Relaxed structures: SbRb3

In SbRb3, every Rb atom was replaced by Na or Ba. Each began in the structure of SbRb3, and the atoms and the lattice relaxed within its symmetry.

SbRb3 (Fm-3m), unstable to distortion according to a learned potential, relaxed in PBE+D3(BJ) (Quantum ESPRESSO):
{"group": "Fm-3m", "cell": {"a": 8.751}, "sites": [["Rb", "4b", 0, 0, 0.5], ["Rb", "8c", 0.25, 0.25, 0.25], ["Sb", "4a", 0, 0, 0]]}

SbRb3 (Fm-3m), unstable to distortion according to a learned potential, relaxed in BLYP (SIESTA):
{"group": "Fm-3m", "cell": {"a": 9.144}, "sites": [["Rb", "4b", 0, 0, 0.5], ["Rb", "8c", 0.25, 0.25, 0.25], ["Sb", "4a", 0, 0, 0]]}

SbNa3 (Fm-3m), relaxed in PBE+D3(BJ) (Quantum ESPRESSO):
{"group": "Fm-3m", "cell": {"a": 7.369}, "sites": [["Na", "4b", 0, 0, 0.5], ["Na", "8c", 0.25, 0.25, 0.25], ["Sb", "4a", 0, 0, 0]]}

SbNa3 (Fm-3m), relaxed in BLYP (SIESTA):
{"group": "Fm-3m", "cell": {"a": 7.617}, "sites": [["Na", "4b", 0, 0, 0.5], ["Na", "8c", 0.25, 0.25, 0.25], ["Sb", "4a", 0, 0, 0]]}

SbBa3 (Fm-3m), unstable to distortion according to a learned potential, relaxed in PBE (VASP):
{"group": "Fm-3m", "cell": {"a": 8.78}, "sites": [["Ba", "4b", 0, 0, 0.5], ["Ba", "8c", 0.25, 0.25, 0.25], ["Sb", "4a", 0, 0, 0]]}

SbBa3 (Fm-3m), unstable to distortion according to a learned potential, relaxed in PBE+D3(BJ) (Quantum ESPRESSO):
{"group": "Fm-3m", "cell": {"a": 8.559}, "sites": [["Ba", "4b", 0, 0, 0.5], ["Ba", "8c", 0.25, 0.25, 0.25], ["Sb", "4a", 0, 0, 0]]}

SbBa3 (Fm-3m), unstable to distortion according to a learned potential, relaxed in SCAN (GPAW):
{"group": "Fm-3m", "cell": {"a": 8.732}, "sites": [["Ba", "4b", 0, 0, 0.5], ["Ba", "8c", 0.25, 0.25, 0.25], ["Sb", "4a", 0, 0, 0]]}

SbBa3 (Fm-3m), unstable to distortion according to a learned potential, relaxed in BLYP (SIESTA):
{"group": "Fm-3m", "cell": {"a": 9.042}, "sites": [["Ba", "4b", 0, 0, 0.5], ["Ba", "8c", 0.25, 0.25, 0.25], ["Sb", "4a", 0, 0, 0]]}
